Relaxed structures: LiBeP

In LiBeP, every Be atom was replaced by Mg, Fe or Ni. Each began in the structure of LiBeP, and the atoms and the lattice relaxed within its symmetry.

LiFeP (P4/nmm), relaxed in PBE (VASP):
{"group": "P4/nmm", "origin": 2, "cell": {"a": 3.691, "c": 5.86}, "sites": [["Fe", "2a", 0.25, 0.75, 0], ["Li", "2c", 0.25, 0.25, 0.6544], ["P", "2c", 0.25, 0.25, 0.2078]]}

LiNiP (P4/nmm), relaxed in PBE (VASP):
{"group": "P4/nmm", "origin": 2, "cell": {"a": 3.73, "c": 5.825}, "sites": [["Li", "2c", 0.25, 0.25, 0.6623], ["Ni", "2a", 0.25, 0.75, 0], ["P", "2c", 0.25, 0.25, 0.2202]]}

LiNiP (P4/nmm), held on the lattice of LiBeP, relaxed in PBE (VASP):
{"group": "P4/nmm", "origin": 2, "cell": {"a": 3.607, "c": 5.992}, "sites": [["Li", "2c", 0.25, 0.25, 0.6572], ["Ni", "2a", 0.25, 0.75, 0], ["P", "2c", 0.25, 0.25, 0.228]]}
